Relaxed structures: Hf2GeSiO8

Biaxial strain was applied to Hf2GeSiO8 in the (001) plane. Positive strain is tensile. The atoms and the rest of the lattice relaxed, so that the only stress is the imposed one.

Hf2GeSiO8 (P-4m2), relaxed in PBEsol (VASP):
{"group": "P-4m2", "cell": {"a": 3.761, "c": 9.957}, "sites": [["Ge", "1d", 0, 0, 0.5], ["Hf", "2g", 0, 0.5, 0.242], ["O", "2e", 0, 0, 0.3089], ["O", "2f", 0.5, 0.5, 0.1745], ["O", "2g", 0, 0.5, 0.0282], ["O", "2g", 0, 0.5, 0.4591], ["Si", "1b", 0.5, 0.5, 0]]}

Hf2GeSiO8 (P-4m2), relaxed in WC (GPAW):
{"group": "P-4m2", "cell": {"a": 3.779, "c": 9.994}, "sites": [["Ge", "1d", 0, 0, 0.5], ["Hf", "2g", 0, 0.5, 0.2422], ["O", "2e", 0, 0, 0.3094], ["O", "2f", 0.5, 0.5, 0.1743], ["O", "2g", 0, 0.5, 0.0281], ["O", "2g", 0, 0.5, 0.4595], ["Si", "1b", 0.5, 0.5, 0]]}

Hf2GeSiO8 (P-4m2), +0.5% biaxial strain in the (001) plane, relaxed in PBEsol (VASP):
{"group": "P-4m2", "cell": {"a": 3.78, "c": 9.907}, "sites": [["Ge", "1d", 0, 0, 0.5], ["Hf", "2g", 0, 0.5, 0.2421], ["O", "2e", 0, 0, 0.3083], ["O", "2f", 0.5, 0.5, 0.1751], ["O", "2g", 0, 0.5, 0.0279], ["O", "2g", 0, 0.5, 0.4597], ["Si", "1b", 0.5, 0.5, 0]]}

Hf2GeSiO8 (P-4m2), +1% biaxial strain in the (001) plane, relaxed in PBEsol (VASP):
{"group": "P-4m2", "cell": {"a": 3.799, "c": 9.857}, "sites": [["Ge", "1d", 0, 0, 0.5], ["Hf", "2g", 0, 0.5, 0.2422], ["O", "2e", 0, 0, 0.3078], ["O", "2f", 0.5, 0.5, 0.1758], ["O", "2g", 0, 0.5, 0.0275], ["O", "2g", 0, 0.5, 0.4603], ["Si", "1b", 0.5, 0.5, 0]]}

Hf2GeSiO8 (P-4m2), +1.5% biaxial strain in the (001) plane, relaxed in PBEsol (VASP):
{"group": "P-4m2", "cell": {"a": 3.817, "c": 9.809}, "sites": [["Ge", "1d", 0, 0, 0.5], ["Hf", "2g", 0, 0.5, 0.2423], ["O", "2e", 0, 0, 0.3072], ["O", "2f", 0.5, 0.5, 0.1764], ["O", "2g", 0, 0.5, 0.0272], ["O", "2g", 0, 0.5, 0.4609], ["Si", "1b", 0.5, 0.5, 0]]}

Hf2GeSiO8 (P-4m2), +1.5% biaxial strain in the (001) plane, relaxed in WC (GPAW):
{"group": "P-4m2", "cell": {"a": 3.836, "c": 9.844}, "sites": [["Ge", "1d", 0, 0, 0.5], ["Hf", "2g", 0, 0.5, 0.2424], ["O", "2e", 0, 0, 0.3077], ["O", "2f", 0.5, 0.5, 0.1761], ["O", "2g", 0, 0.5, 0.0271], ["O", "2g", 0, 0.5, 0.4613], ["Si", "1b", 0.5, 0.5, 0]]}

Hf2GeSiO8 (P-4m2), +1.5% biaxial strain in the (001) plane, other dimensions held, relaxed in PBEsol (VASP):
{"group": "P-4m2", "cell": {"a": 3.817, "c": 9.957}, "sites": [["Ge", "1d", 0, 0, 0.5], ["Hf", "2g", 0, 0.5, 0.242], ["O", "2e", 0, 0, 0.3081], ["O", "2f", 0.5, 0.5, 0.1749], ["O", "2g", 0, 0.5, 0.029], ["O", "2g", 0, 0.5, 0.4588], ["Si", "1b", 0.5, 0.5, 0]]}
